Relaxed structures: WVS3Se

One point defect at a time was put into WVS3Se: S vacancy (site 3 of 3); V vacancy; Se vacancy. The perfect cell has 24 atoms. Its lattice was held, and the atoms relaxed.

A neutral S vacancy (site 3 of 3) in WVS3Se (P3m1), 24-atom cell, relaxed in PBE+D3(BJ):
{"group": "P3m1", "cell": {"a": 6.364, "c": 11.984}, "sites": [["S", "1b", "1/3", "2/3", 0.8229], ["S", "1c", "2/3", "1/3", 0.3877], ["S", "3d", 0.1664, 0.3328, 0.3882], ["S", "3d", 0.3332, 0.1666, 0.8777], ["S", "3d", 0.3373, 0.1686, 0.6244], ["Se", "1c", "2/3", "1/3", 0.1143], ["Se", "3d", 0.1673, 0.3345, 0.1142], ["V", "1c", "2/3", "1/3", 0.7514], ["V", "3d", 0.146, 0.292, 0.7502], ["W", "1b", "1/3", "2/3", 0.2594], ["W", "3d", 0.3332, 0.1666, 0.2585]]}

A neutral V vacancy in WVS3Se (P3m1), 24-atom cell, relaxed in PBE+D3(BJ):
{"group": "P3m1", "cell": {"a": 6.364, "c": 11.984}, "sites": [["S", "1a", 0, 0, 0.3871], ["S", "1c", "2/3", "1/3", 0.6271], ["S", "1c", "2/3", "1/3", 0.8683], ["S", "3d", 0.1748, 0.3495, 0.8704], ["S", "3d", 0.1771, 0.3542, 0.6235], ["S", "3d", 0.5003, 0.0007, 0.3868], ["Se", "1a", 0, 0, 0.1132], ["Se", "3d", 0.5001, 0.0003, 0.1133], ["V", "3d", 0.0104, 0.5052, 0.7474], ["W", "1c", "2/3", "1/3", 0.2579], ["W", "3d", 0.1667, 0.3334, 0.2581]]}

A neutral Se vacancy in WVS3Se (P3m1), 24-atom cell, spin-polarized, relaxed in PBE+D3(BJ):
{"group": "P3m1", "cell": {"a": 6.364, "c": 11.984}, "sites": [["S", "1a", 0, 0, 0.3909], ["S", "1c", "2/3", "1/3", 0.6251], ["S", "1c", "2/3", "1/3", 0.8705], ["S", "3d", 0.0071, 0.5035, 0.3844], ["S", "3d", 0.1666, 0.3333, 0.8705], ["S", "3d", 0.1667, 0.3333, 0.6252], ["Se", "3d", 0.5006, 0.0012, 0.1134], ["V", "1a", 0, 0, 0.7477], ["V", "3d", 0, 0.5, 0.7473], ["W", "1c", "2/3", "1/3", 0.2576], ["W", "3d", 0.1599, 0.3199, 0.2577]]}
